Hf2Zr4CN5 (P3m1)

The starting structure is that of ZrN (Fm-3m), with 1/6 of the N replaced by C and 1/3 of the Zr replaced by Hf in one ordered arrangement.

How was it computed?
Structure relaxed by PBEsol in the program VASP. Relaxed separately: the machine-learned potential SevenNet-0.

Computing times, on virtual CPUs of a shared server
Method | k-points | One run
PBEsol (VASP) | 12×12×2 | 3.4 min on 2 CPUs
SevenNet-0 | n/a | under 1 s on 1 CPU
One run is the wall time to compute the 12-atom cell from scratch, at fixed geometry with those k-points, plus any analysis of its bands, orbitals and charges, which differs between methods.

The formation energy's elemental references include diamond-cubic C. The density of states is a broadened average over interpolated bands, and can be 20% or more from the value at the Fermi level itself.

Where are the atoms?
The crystal is trigonal (P3m1). Its primitive cell in extended XYZ format, in Å:
12
Lattice="3.2217 0 0 -1.6108 2.79 0 0 0 15.7693" pbc="T T T"
C 1.611 0.93 5.232
N 0 0 15.764
N 0 1.86 2.624
N 0 0 7.975
N 0 1.86 10.465
N 1.611 0.93 13.134
Zr 1.611 0.93 1.283
Zr 0 1.86 6.568
Zr 0 0 11.826
Zr 0 1.86 14.449
Hf 0 0 3.954
Hf 1.611 0.93 9.227

What does the calculation predict?
Method | Formation energy (eV/atom) | Volume per atom (Å³) | Bulk modulus (GPa) | Density of states within 0.4 eV of E_F (states/eV per atom)
PBEsol | −1.828 | 11.81 | n/a | 0.29
SevenNet-0 | −1.622 | 12.24 | 258 | n/a

It has no band gap in PBEsol, and the states at the Fermi level are mainly Zr d and Hf d.

What is known of its stability?
At 0 K, SevenNet-0 finds no imaginary vibration in a supercell of 48 atoms.